Relaxed structures from a DFT study of interstitial Zn in LiNbO3 (R3c)

They can include metastable forms and reference structures, such as a clean host or a free molecule. Learned potentials proposed many of the starting structures, and made any amorphous part.

A periodic cell (Li16Nb16O48Zn, charge +2), relaxed in DD-RSH-CAM:
81
Lattice="-5.1376 -8.8986 0 -10.2753 0 0 -5.1376 -2.9662 -9.2559" pbc="T T T"
Nb -10.295 -5.933 -8.769
Nb -12.825 -10.481 -8.556
Nb -17.934 -10.427 -8.552
Nb -15.398 -5.96 -8.548
O -14.448 -10.708 -7.666
O -9.338 -10.626 -7.679
O -17.373 -8.903 -7.659
O -12.169 -8.947 -7.656
O -14.358 -7.259 -7.671
O -9.308 -7.25 -7.66
O -11.818 -6.229 -7.66
O -14.781 -4.446 -7.664
O -6.68 -2.845 -7.663
O -6.74 -6.213 -7.645
O -9.687 -4.535 -7.649
O -11.837 -2.82 -7.645
Li -15.387 -8.972 -6.988
Zn -10.242 -8.934 -7.033
Li -12.824 -4.489 -6.991
Li -7.712 -4.492 -7.002
Li -10.291 -5.986 -6.288
Nb -12.883 -7.438 -6.244
Nb -7.665 -7.435 -6.238
Nb -5.121 -3.06 -6.221
Nb -10.254 -3.014 -6.225
O -10.86 -10.38 -5.39
O -13.847 -8.754 -5.362
O -8.727 -8.753 -5.403
O -11.172 -7.614 -5.396
O -8.416 -5.956 -5.366
O -11.213 -4.399 -5.37
O -13.768 -3.261 -5.352
O -16.012 -10.409 -5.347
O -16.362 -7.685 -5.325
O -13.45 -5.946 -5.349
O -6.143 -4.318 -5.339
O -8.641 -3.254 -5.349
Li -12.843 -1.533 -4.701
Li -7.672 -1.533 -4.694
Li -15.401 -5.965 -4.62
Li -10.256 -5.98 -4.203
Nb -15.399 -8.946 -3.924
Nb -10.257 -8.935 -3.91
Nb -12.814 -4.5 -3.91
Nb -7.704 -4.498 -3.908
O -11.888 -9.178 -3.072
O -6.692 -5.797 -3.061
O -4.164 -4.746 -3.058
O -4.113 -1.329 -3.055
O -6.742 -9.189 -3.039
O -14.788 -7.438 -3.039
O -9.659 -7.428 -3
O -11.809 -5.782 -2.999
O -9.317 -4.747 -2.988
O -12.205 -2.983 -3.049
O -7.089 -2.988 -3.048
O -9.254 -1.343 -3.033
Li -5.117 -3.022 -2.512
Li -12.814 -7.456 -2.355
Li -7.696 -7.456 -2.353
Li -10.267 -3.035 -2.354
Nb -5.122 -6.012 -1.621
Nb -7.755 -1.514 -1.641
Nb -2.525 -1.519 -1.633
Nb -10.257 -5.965 -1.53
O -5.765 -4.472 -0.765
O -3.555 -2.837 -0.766
O -6.074 -1.735 -0.762
O -13.443 -8.911 -0.729
O -8.296 -8.923 -0.724
O -11.285 -7.277 -0.69
O -6.142 -7.279 -0.73
O -13.799 -6.211 -0.714
O -8.647 -6.214 -0.67
O -10.879 -4.454 -0.677
O -8.707 -2.808 -0.719
O -11.213 -1.773 -0.712
Li -12.852 -4.497 -0.02
Li -7.692 -4.509 -0.029
Li -10.248 -0.026 -0.018
Li -5.12 -0.025 -0.042

A periodic cell (Li16Nb16O48Zn, charge +1, net moment 1 μB), relaxed in DD-RSH-CAM:
81
Lattice="-5.1376 -8.8986 0 -10.2753 0 0 -5.1376 -2.9662 -9.2559" pbc="T T T"
Nb -17.96 -10.4 -8.556
Nb -12.779 -10.389 -8.583
Li -10.303 -8.863 -8.638
Nb -10.298 -5.924 -8.611
Nb -15.337 -5.895 -8.549
O -14.437 -10.603 -7.674
O -9.353 -10.5 -7.694
O -12.124 -8.85 -7.65
O -17.347 -8.848 -7.701
O -9.276 -7.288 -7.707
O -14.363 -7.21 -7.68
O -6.739 -6.183 -7.711
O -11.872 -6.125 -7.665
O -14.765 -4.396 -7.653
O -9.651 -4.408 -7.693
O -11.845 -2.772 -7.665
O -6.658 -2.764 -7.659
Li -15.36 -8.895 -7.035
Li -7.689 -4.465 -7.023
Li -12.811 -4.458 -6.923
Li -10.231 -8.887 -6.53
Nb -12.779 -7.416 -6.255
Nb -10.22 -2.957 -6.299
Nb -7.685 -7.413 -6.228
Nb -5.128 -2.939 -6.23
O -16.012 -10.367 -5.394
O -16.341 -7.639 -5.365
O -13.421 -5.882 -5.382
O -8.297 -5.89 -5.388
O -11.272 -4.238 -5.365
O -6.121 -4.235 -5.367
O -13.774 -3.166 -5.38
O -8.624 -3.199 -5.361
O -10.857 -10.318 -5.318
O -13.795 -8.666 -5.349
O -8.696 -8.693 -5.324
O -11.174 -7.64 -5.327
Li -15.355 -5.911 -4.874
Li -17.951 -10.383 -4.661
Li -10.238 -5.931 -4.673
Li -12.793 -10.355 -4.642
Nb -15.366 -8.978 -4.018
Nb -12.757 -4.437 -3.989
Nb -10.252 -8.895 -3.853
Nb -7.717 -4.399 -3.949
O -6.71 -5.739 -3.062
O -9.313 -4.678 -3.056
O -4.176 -4.653 -3.092
O -9.198 -1.305 -3.054
O -11.879 -9.121 -3.006
O -6.787 -9.146 -3.003
O -9.635 -7.358 -2.997
O -11.825 -5.725 -3.049
O -12.218 -2.931 -3.04
O -7.079 -2.933 -3.04
O -4.128 -1.28 -2.998
O -14.824 -7.399 -2.937
Li -12.832 -7.408 -2.318
Li -7.675 -7.427 -2.333
Li -10.264 -2.981 -2.328
Li -5.049 -2.95 -2.299
Nb -5.104 -5.925 -1.892
Nb -2.464 -1.401 -1.665
Nb -10.241 -5.944 -1.616
Nb -7.71 -1.469 -1.616
O -10.919 -4.398 -0.751
O -13.444 -8.847 -0.72
O -8.272 -8.819 -0.703
O -11.294 -7.198 -0.732
O -6.129 -7.103 -0.65
O -13.815 -6.094 -0.704
O -8.665 -6.121 -0.694
O -5.696 -4.428 -0.683
O -8.712 -2.776 -0.731
O -3.526 -2.768 -0.735
O -11.175 -1.697 -0.718
O -6.075 -1.721 -0.739
Li -5.128 -8.83 -0.074
Li -7.655 -4.461 -0.065
Zn -12.842 -4.412 -0.116
Li -10.189 -8.899 -0.032

A periodic cell (Li16Nb16O48Zn, charge +1, net moment 1 μB), relaxed in DD-RSH-CAM:
81
Lattice="-5.1376 -8.8986 0 -10.2753 0 0 -5.1376 -2.9662 -9.2559" pbc="T T T"
Nb -10.291 -5.93 -8.763
Nb -17.936 -10.451 -8.57
Nb -15.387 -5.945 -8.57
Nb -12.815 -10.475 -8.546
O -14.449 -10.697 -7.672
O -9.347 -10.638 -7.693
O -17.373 -8.953 -7.657
O -14.347 -7.252 -7.681
O -9.296 -7.243 -7.655
O -11.813 -6.222 -7.665
O -6.72 -6.16 -7.682
O -9.682 -4.532 -7.651
O -14.756 -4.428 -7.671
O -6.689 -2.854 -7.664
O -11.831 -2.845 -7.664
O -12.151 -8.952 -7.646
Li -15.389 -8.959 -6.991
Zn -10.209 -8.943 -6.978
Li -12.821 -4.492 -7.005
Li -7.718 -4.499 -6.966
Nb -7.616 -7.427 -6.3
Li -10.256 -5.98 -6.274
Nb -12.883 -7.438 -6.24
Nb -5.121 -3.073 -6.225
Nb -10.259 -3.002 -6.228
O -16.037 -10.404 -5.356
O -10.878 -10.407 -5.393
O -13.844 -8.758 -5.366
O -8.822 -8.768 -5.355
O -11.194 -7.591 -5.386
O -13.461 -5.942 -5.352
O -11.218 -4.39 -5.368
O -8.653 -3.213 -5.355
O -16.333 -7.688 -5.332
O -8.458 -5.875 -5.298
O -6.137 -4.334 -5.348
O -13.768 -3.255 -5.345
Li -18.013 -10.396 -4.73
Li -7.654 -1.54 -4.678
Li -15.407 -5.975 -4.625
Li -10.231 -5.983 -4.2
Nb -7.746 -4.566 -3.95
Nb -15.413 -8.94 -3.934
Nb -10.203 -8.936 -3.918
Nb -12.812 -4.501 -3.913
O -11.895 -9.189 -3.105
O -6.69 -5.805 -3.054
O -4.166 -4.746 -3.059
O -7.119 -2.992 -3.075
O -6.755 -9.183 -3.044
O -14.789 -7.441 -3.037
O -9.658 -7.431 -2.969
O -11.814 -5.786 -3.002
O -9.336 -4.738 -2.955
O -12.198 -2.992 -3.04
O -4.111 -1.352 -3.027
O -9.277 -1.342 -3.048
Li -5.16 -3.036 -2.529
Li -12.803 -7.487 -2.369
Li -7.691 -7.457 -2.347
Li -10.256 -3.027 -2.348
Nb -7.727 -1.53 -1.702
Nb -5.12 -6.01 -1.625
Nb -2.528 -1.524 -1.631
Nb -10.249 -5.962 -1.529
O -13.427 -8.92 -0.763
O -5.762 -4.472 -0.765
O -6.058 -1.749 -0.777
O -8.293 -8.927 -0.719
O -11.282 -7.279 -0.691
O -6.141 -7.28 -0.731
O -13.798 -6.21 -0.72
O -8.641 -6.211 -0.662
O -10.884 -4.456 -0.672
O -8.699 -2.803 -0.743
O -3.538 -2.844 -0.75
O -11.195 -1.759 -0.733
Li -12.841 -4.505 -0.025
Li -7.696 -4.494 -0.04
Li -10.221 -0.029 -0.029
Li -5.123 -0.027 -0.045

A periodic cell (Li16Nb16O48Zn, charge +2), relaxed in HSE06:
81
Lattice="-5.1376 -8.8986 0 -10.2753 0 0 -5.1376 -2.9662 -9.2559" pbc="T T T"
Nb -17.94 -10.41 -8.551
Li -10.235 -8.858 -8.604
Nb -10.268 -5.886 -8.559
Nb -12.791 -10.373 -8.536
Nb -15.321 -5.898 -8.534
O -14.423 -10.576 -7.668
O -9.335 -10.485 -7.678
O -17.317 -8.831 -7.712
O -12.053 -8.85 -7.679
O -9.279 -7.298 -7.701
O -14.342 -7.231 -7.667
O -6.724 -6.152 -7.7
O -11.862 -6.129 -7.668
O -14.72 -4.38 -7.654
O -9.595 -4.391 -7.674
O -6.647 -2.775 -7.665
O -11.807 -2.781 -7.645
Li -15.372 -8.874 -7.009
Li -7.644 -4.453 -7.002
Li -12.807 -4.446 -6.929
Li -10.223 -8.89 -6.521
Nb -12.786 -7.413 -6.222
Nb -7.669 -7.409 -6.223
Nb -10.226 -2.949 -6.237
Nb -5.093 -2.938 -6.218
O -15.993 -10.327 -5.356
O -13.79 -8.726 -5.369
O -16.308 -7.625 -5.368
O -13.407 -5.881 -5.37
O -8.297 -5.873 -5.386
O -11.219 -4.259 -5.359
O -6.088 -4.251 -5.366
O -13.724 -3.156 -5.374
O -10.845 -10.321 -5.299
O -8.664 -8.7 -5.314
O -11.165 -7.629 -5.309
O -8.586 -3.161 -5.35
Li -15.355 -5.922 -4.819
Li -17.944 -10.368 -4.659
Li -12.781 -10.354 -4.659
Li -10.226 -5.937 -4.66
Nb -15.356 -8.918 -3.951
Nb -7.7 -4.389 -3.957
Nb -12.763 -4.42 -3.935
Nb -10.234 -8.897 -3.847
O -14.713 -7.363 -3.084
O -6.682 -5.767 -3.083
O -4.16 -4.622 -3.084
O -11.87 -9.098 -2.994
O -6.708 -9.103 -3.039
O -9.592 -7.348 -3.003
O -11.804 -5.728 -3.027
O -9.291 -4.652 -3.046
O -12.158 -2.903 -3.041
O -7.036 -2.919 -3.031
O -9.219 -1.294 -3.03
O -4.089 -1.292 -2.986
Li -12.806 -7.385 -2.327
Li -7.672 -7.42 -2.348
Li -10.236 -2.977 -2.326
Li -5.08 -2.951 -2.335
Nb -5.15 -5.912 -1.831
Nb -10.208 -5.946 -1.612
Nb -7.676 -1.478 -1.607
Nb -2.474 -1.444 -1.614
O -13.43 -8.85 -0.704
O -8.252 -8.825 -0.724
O -11.243 -7.216 -0.718
O -6.053 -7.159 -0.717
O -13.782 -6.112 -0.727
O -8.599 -6.12 -0.703
O -10.889 -4.392 -0.738
O -5.672 -4.445 -0.724
O -8.669 -2.792 -0.725
O -3.471 -2.8 -0.718
O -11.143 -1.678 -0.717
O -6.02 -1.717 -0.727
Li -15.383 -8.869 -0.053
Zn -12.796 -4.468 -0.116
Li -10.202 -8.884 -0.043
Li -7.659 -4.443 -0.043
